Relaxed structures: PbSrNb2O6

Biaxial strain was applied to PbSrNb2O6 in the (001) plane. Positive strain is tensile. The atoms and the rest of the lattice relaxed, so that the only stress is the imposed one.

PbSrNb2O6 (P4/mmm), -2.4% biaxial strain in the (001) plane, relaxed in r2SCAN (VASP):
{"group": "P4/mmm", "cell": {"a": 3.946, "c": 8.255}, "sites": [["Nb", "2h", 0.5, 0.5, 0.2542], ["O", "1c", 0.5, 0.5, 0], ["O", "1d", 0.5, 0.5, 0.5], ["O", "4i", 0, 0.5, 0.2569], ["Pb", "1a", 0, 0, 0], ["Sr", "1b", 0, 0, 0.5]]}

PbSrNb2O6 (P4/mmm), -2.4% biaxial strain in the (001) plane, relaxed in PBE (VASP):
{"group": "P4/mmm", "cell": {"a": 3.969, "c": 8.308}, "sites": [["Nb", "2h", 0.5, 0.5, 0.2544], ["O", "1c", 0.5, 0.5, 0], ["O", "1d", 0.5, 0.5, 0.5], ["O", "4i", 0, 0.5, 0.2577], ["Pb", "1a", 0, 0, 0], ["Sr", "1b", 0, 0, 0.5]]}

PbSrNb2O6 (P4/mmm), -1.2% biaxial strain in the (001) plane, relaxed in r2SCAN (VASP):
{"group": "P4/mmm", "cell": {"a": 3.994, "c": 8.188}, "sites": [["Nb", "2h", 0.5, 0.5, 0.2536], ["O", "1c", 0.5, 0.5, 0], ["O", "1d", 0.5, 0.5, 0.5], ["O", "4i", 0, 0.5, 0.2566], ["Pb", "1a", 0, 0, 0], ["Sr", "1b", 0, 0, 0.5]]}

PbSrNb2O6 (P4/mmm), -1.2% biaxial strain in the (001) plane, relaxed in PBE (VASP):
{"group": "P4/mmm", "cell": {"a": 4.017, "c": 8.238}, "sites": [["Nb", "2h", 0.5, 0.5, 0.2537], ["O", "1c", 0.5, 0.5, 0], ["O", "1d", 0.5, 0.5, 0.5], ["O", "4i", 0, 0.5, 0.2573], ["Pb", "1a", 0, 0, 0], ["Sr", "1b", 0, 0, 0.5]]}

PbSrNb2O6 (P4/mmm), +1.2% biaxial strain in the (001) plane, relaxed in r2SCAN (VASP):
{"group": "P4/mmm", "cell": {"a": 4.091, "c": 8.053}, "sites": [["Nb", "2h", 0.5, 0.5, 0.252], ["O", "1c", 0.5, 0.5, 0], ["O", "1d", 0.5, 0.5, 0.5], ["O", "4i", 0, 0.5, 0.2553], ["Pb", "1a", 0, 0, 0], ["Sr", "1b", 0, 0, 0.5]]}

PbSrNb2O6 (P4/mmm), +1.2% biaxial strain in the (001) plane, relaxed in PBE (VASP):
{"group": "P4/mmm", "cell": {"a": 4.115, "c": 8.101}, "sites": [["Nb", "2h", 0.5, 0.5, 0.2521], ["O", "1c", 0.5, 0.5, 0], ["O", "1d", 0.5, 0.5, 0.5], ["O", "4i", 0, 0.5, 0.256], ["Pb", "1a", 0, 0, 0], ["Sr", "1b", 0, 0, 0.5]]}

PbSrNb2O6 (P4/mmm), +2.4% biaxial strain in the (001) plane, relaxed in r2SCAN (VASP):
{"group": "P4/mmm", "cell": {"a": 4.14, "c": 7.998}, "sites": [["Nb", "2h", 0.5, 0.5, 0.2514], ["O", "1c", 0.5, 0.5, 0], ["O", "1d", 0.5, 0.5, 0.5], ["O", "4i", 0, 0.5, 0.2546], ["Pb", "1a", 0, 0, 0], ["Sr", "1b", 0, 0, 0.5]]}

PbSrNb2O6 (P4/mmm), +2.4% biaxial strain in the (001) plane, relaxed in PBE (VASP):
{"group": "P4/mmm", "cell": {"a": 4.164, "c": 8.045}, "sites": [["Nb", "2h", 0.5, 0.5, 0.2516], ["O", "1c", 0.5, 0.5, 0], ["O", "1d", 0.5, 0.5, 0.5], ["O", "4i", 0, 0.5, 0.2553], ["Pb", "1a", 0, 0, 0], ["Sr", "1b", 0, 0, 0.5]]}

PbSrNb2O6 (P4/mmm), +2.4% biaxial strain in the (001) plane, other dimensions held, relaxed in r2SCAN (VASP):
{"group": "P4/mmm", "cell": {"a": 4.14, "c": 8.118}, "sites": [["Nb", "2h", 0.5, 0.5, 0.2519], ["O", "1c", 0.5, 0.5, 0], ["O", "1d", 0.5, 0.5, 0.5], ["O", "4i", 0, 0.5, 0.2551], ["Pb", "1a", 0, 0, 0], ["Sr", "1b", 0, 0, 0.5]]}

PbSrNb2O6 (P4/mmm), +2.4% biaxial strain in the (001) plane, other dimensions held, relaxed in PBE (VASP):
{"group": "P4/mmm", "cell": {"a": 4.164, "c": 8.167}, "sites": [["Nb", "2h", 0.5, 0.5, 0.2521], ["O", "1c", 0.5, 0.5, 0], ["O", "1d", 0.5, 0.5, 0.5], ["O", "4i", 0, 0.5, 0.2558], ["Pb", "1a", 0, 0, 0], ["Sr", "1b", 0, 0, 0.5]]}
